Relaxed structures: HfSnO4

The crystal structure of HfSnO4 at 8 GPa was changed from I41/a to Cmmm or R-3m. The composition was held, and the atoms and the lattice relaxed at 8 GPa within each structure's symmetry.

HfSnO4 (Cmmm), at 8 GPa, relaxed in r2SCAN (VASP):
{"group": "Cmmm", "cell": {"a": 6.677, "b": 6.73, "c": 3.175}, "sites": [["Hf", "2b", 0, 0.5, 0], ["O", "4h", 0.1955, 0.5, 0.5], ["O", "4i", 0, 0.195, 0], ["Sn", "2d", 0, 0, 0.5]]}

HfSnO4 (Cmmm), at 8 GPa, relaxed in PBEsol (VASP):
{"group": "Cmmm", "cell": {"a": 6.676, "b": 6.731, "c": 3.171}, "sites": [["Hf", "2b", 0, 0.5, 0], ["O", "4h", 0.1948, 0.5, 0.5], ["O", "4i", 0, 0.1954, 0], ["Sn", "2d", 0, 0, 0.5]]}

HfSnO4 (R-3m), at 8 GPa, relaxed in r2SCAN (VASP):
{"group": "R-3m", "cell": {"a": 3.497, "c": 17.788}, "sites": [["Hf", "3b", 0, 0, 0.5], ["O", "6c", 0, 0, 0.1246], ["O", "6c", 0, 0, 0.3759], ["Sn", "3a", 0, 0, 0]]}

HfSnO4 (R-3m), at 8 GPa, relaxed in PBEsol (VASP):
{"group": "R-3m", "cell": {"a": 3.486, "c": 17.864}, "sites": [["Hf", "3b", 0, 0, 0.5], ["O", "6c", 0, 0, 0.1247], ["O", "6c", 0, 0, 0.3764], ["Sn", "3a", 0, 0, 0]]}
